Relaxed structures: RbLiSe

Superlattices of RbLiSe and RbLiS were built with (100) interfaces. Each has n planes of Se and then n of S, and n was varied. Indices refer to the conventional cell of the ordered crystal (P4/nmm). Each stands free: its atoms and lattice relaxed, so the two kinds of layer share one in-plane lattice. The two pure crystals are given unstrained, in the same structure.

Rb2Li2SeS (P4mm), 1 + 1 superlattice, relaxed in r2SCAN (VASP):
{"group": "P4mm", "cell": {"a": 4.504, "c": 7.386}, "sites": [["Li", "2c", 0, 0.5, 0.0066], ["Rb", "1a", 0, 0, 0.6535], ["Rb", "1b", 0.5, 0.5, 0.3361], ["S", "1a", 0, 0, 0.1765], ["Se", "1b", 0.5, 0.5, 0.8207]]}

Rb2Li2SeS (P4mm), 1 + 1 superlattice, relaxed in PBEsol (GPAW):
{"group": "P4mm", "cell": {"a": 4.469, "c": 7.324}, "sites": [["Li", "2c", 0, 0.5, 0.0066], ["Rb", "1a", 0, 0, 0.6547], ["Rb", "1b", 0.5, 0.5, 0.3353], ["S", "1a", 0, 0, 0.1789], ["Se", "1b", 0.5, 0.5, 0.8178]]}

Rb2Li2SeS (P21/m), 2 + 2 superlattice, relaxed in PBEsol (GPAW):
{"group": "P2_1/m", "cell": {"a": 7.323, "b": 4.471, "c": 8.939, "beta": 90.0}, "sites": [["Li", "2e", 0.0013, 0.75, 0.1177], ["Li", "2e", 0.0019, 0.25, 0.3668], ["Rb", "2e", 0.3358, 0.75, 0.369], ["Rb", "2e", 0.3431, 0.75, 0.8812], ["S", "2e", 0.1754, 0.25, 0.1229], ["Se", "2e", 0.1853, 0.25, 0.6268]]}

Rb2Li2SeS (Pmm2), 3 + 3 superlattice, relaxed in PBEsol (GPAW):
{"group": "Pmm2", "cell": {"a": 4.47, "b": 13.409, "c": 7.326}, "sites": [["Li", "1a", 0, 0, 0.0018], ["Li", "1d", 0.5, 0.5, 0.0009], ["Li", "2g", 0, 0.3255, 0.003], ["Li", "2h", 0.5, 0.1596, 0.0022], ["Rb", "1b", 0, 0.5, 0.6606], ["Rb", "1c", 0.5, 0, 0.3387], ["Rb", "2g", 0, 0.16, 0.6581], ["Rb", "2h", 0.5, 0.3269, 0.3372], ["S", "1c", 0.5, 0, 0.8245], ["S", "2g", 0, 0.1623, 0.1773], ["Se", "1b", 0, 0.5, 0.1847], ["Se", "2h", 0.5, 0.3291, 0.8165]]}

Rb2Li2SeS (P21/m), 4 + 4 superlattice, relaxed in r2SCAN (VASP):
{"group": "P2_1/m", "cell": {"a": 7.398, "b": 4.503, "c": 18.025, "beta": 90.15}, "sites": [["Li", "2e", 0.0001, 0.75, 0.4357], ["Li", "2e", 0.0001, 0.25, 0.3041], ["Li", "2e", 0.0005, 0.25, 0.0605], ["Li", "2e", 0.0023, 0.25, 0.8203], ["Rb", "2e", 0.3351, 0.75, 0.3053], ["Rb", "2e", 0.3379, 0.75, 0.0613], ["Rb", "2e", 0.342, 0.75, 0.5642], ["Rb", "2e", 0.3456, 0.75, 0.8201], ["S", "2e", 0.1705, 0.25, 0.1823], ["S", "2e", 0.1754, 0.25, 0.9404], ["Se", "2e", 0.1798, 0.25, 0.4349], ["Se", "2e", 0.1843, 0.25, 0.6929]]}

Rb2Li2SeS (P21/m), 4 + 4 superlattice, relaxed in PBEsol (GPAW):
{"group": "P2_1/m", "cell": {"a": 7.325, "b": 4.471, "c": 17.886, "beta": 90.01}, "sites": [["Li", "2e", 0, 0.25, 0.3047], ["Li", "2e", 0.0005, 0.25, 0.0608], ["Li", "2e", 0.0007, 0.25, 0.5642], ["Li", "2e", 0.0009, 0.25, 0.8198], ["Rb", "2e", 0.3346, 0.75, 0.3055], ["Rb", "2e", 0.3368, 0.75, 0.061], ["Rb", "2e", 0.3411, 0.75, 0.5639], ["Rb", "2e", 0.3442, 0.75, 0.8197], ["S", "2e", 0.1738, 0.25, 0.1825], ["S", "2e", 0.1778, 0.25, 0.9401], ["Se", "2e", 0.1825, 0.25, 0.4349], ["Se", "2e", 0.1868, 0.25, 0.6925]]}

RbLiS (P4/nmm), relaxed in r2SCAN (VASP):
{"group": "P4/nmm", "origin": 2, "cell": {"a": 4.409, "c": 7.247}, "sites": [["Li", "2a", 0.25, 0.75, 0], ["Rb", "2c", 0.25, 0.25, 0.3416], ["S", "2c", 0.25, 0.25, 0.8247]]}
